Relaxed structures: La2CoCrO6

One point defect at a time was put into La2CoCrO6: Cr vacancy; La vacancy. The perfect cell has 40 atoms. Its lattice was held, and the atoms relaxed.

La2CoCrO6 (R-3), spin-polarized, relaxed in SOGGA (VASP):
{"group": "R-3", "cell": {"a": 5.426, "c": 12.918}, "sites": [["Co", "3a", 0, 0, 0], ["Cr", "3b", 0, 0, 0.5], ["La", "6c", 0, 0, 0.2492], ["O", "18f", 0.003, 0.5598, 0.7495]]}

A neutral Cr vacancy in La2CoCrO6 (R-3), 40-atom cell, spin-polarized, relaxed in PBEsol (our DFT code):
{"group": "R-3", "cell": {"a": 10.882, "c": 12.957}, "sites": [["Co", "3a", 0, 0, 0], ["Co", "9e", 0, 0.5, 0], ["Cr", "9d", 0, 0.5, 0.5], ["La", "6c", 0, 0, 0.2591], ["La", "18f", 0.0208, 0.5112, 0.2458], ["O", "18f", 0.0051, 0.7775, 0.245], ["O", "18f", 0.0067, 0.7284, 0.7426], ["O", "18f", 0.0465, 0.8807, 0.9149], ["O", "18f", 0.0765, 0.1743, 0.4145]]}

A neutral La vacancy in La2CoCrO6 (R-3), 40-atom cell, spin-polarized, relaxed in PBEsol (our DFT code):
{"group": "R3", "cell": {"a": 10.882, "c": 12.957}, "sites": [["Co", "3a", 0, 0, 0.9967], ["Co", "9b", 0.1677, 0.8309, 0.3343], ["Cr", "3a", 0, 0, 0.5095], ["Cr", "9b", 0.0114, 0.5066, 0.4969], ["La", "3a", 0, 0, 0.2504], ["La", "9b", 0.0009, 0.4962, 0.7507], ["La", "9b", 0.1667, 0.8333, 0.5824], ["O", "9b", 0, 0.2739, 0.2498], ["O", "9b", 0.0029, 0.238, 0.7484], ["O", "9b", 0.0554, 0.6672, 0.4168], ["O", "9b", 0.0593, 0.1664, 0.4164], ["O", "9b", 0.0629, 0.8879, 0.9241], ["O", "9b", 0.1081, 0.667, 0.9177], ["O", "9b", 0.166, 0.0619, 0.084], ["O", "9b", 0.1746, 0.1135, 0.576]]}

A neutral La vacancy in La2CoCrO6 (R-3), 40-atom cell, spin-polarized, relaxed in SOGGA (VASP):
{"group": "R3", "cell": {"a": 10.853, "c": 12.918}, "sites": [["Co", "3a", 0, 0, 0.9967], ["Co", "9b", 0.1675, 0.831, 0.3343], ["Cr", "3a", 0, 0, 0.5096], ["Cr", "9b", 0.0111, 0.5066, 0.4969], ["La", "3a", 0, 0, 0.2504], ["La", "9b", 0.0008, 0.496, 0.7507], ["La", "9b", 0.1667, 0.3337, 0.5823], ["O", "9b", 0.0001, 0.2735, 0.2498], ["O", "9b", 0.0025, 0.2383, 0.7484], ["O", "9b", 0.0553, 0.6673, 0.4166], ["O", "9b", 0.0596, 0.1662, 0.4164], ["O", "9b", 0.0631, 0.8882, 0.9242], ["O", "9b", 0.1081, 0.6672, 0.9177], ["O", "9b", 0.166, 0.0622, 0.084], ["O", "9b", 0.1748, 0.1135, 0.5762]]}
